Computed properties of Fe4GaS8 (F-43m)

Fe4GaS8 was built from V4GaS8 (R3m) by replacing V by Fe.

We optimised the atoms and lattice with plane-wave PBE in VASP, keeping the symmetry. We then ran r2SCAN (VASP) on the result. For comparison we relaxed it with the machine-learned potential PET-OMat-S.

Computing times, on virtual CPUs of a shared server
Method | k-points | One run
PBE (VASP) | 5×5×5 | 3.7 min on 2 CPUs
r2SCAN (VASP) | 5×5×5 | 8 min on 2 CPUs
PET-OMat-S | n/a | under 1 s on 1 CPU
One run is the wall time to compute the 13-atom cell from scratch, at fixed geometry with those k-points, plus any analysis of its bands, orbitals and charges, which differs between methods.

The density of states is a broadened average over interpolated bands, and can be 20% or more from the value at the Fermi level itself. The formation energy's elemental references include the S8 molecule. Bulk Fe4GaS8 was computed with parallel spins. At its relaxed geometry under PBE, one antiparallel start ends about 15 meV per magnetic atom lower, so the moment, gap and stability given are not the ground state's.

The crystal is cubic, F-43m (No. 216), with a = 9.563 Å. Its sites are S 16e (0.111, 0.111, 0.111), 16e (0.129, 0.129, 0.629); Fe 16e (0.139, 0.139, 0.861); Ga 4c (1/4, 1/4, 1/4).

Formation energy (eV/atom): PBE gives −0.409, PET-OMat-S gives −0.431
Spin moment per atom (μB): PBE gives 0.54, r2SCAN gives 0.54
Volume per atom (Å³): PBE gives 16.82, PET-OMat-S gives 16.48
Bulk modulus (GPa): PET-OMat-S gives 58
Density of states within 0.4 eV of E_F (states/eV per atom): PBE gives 0.59, r2SCAN gives 0.32

It has no band gap in PBE, and the states at the Fermi level are mainly Fe d.

At 0 K, PET-OMat-S finds no imaginary vibration at the zone centre.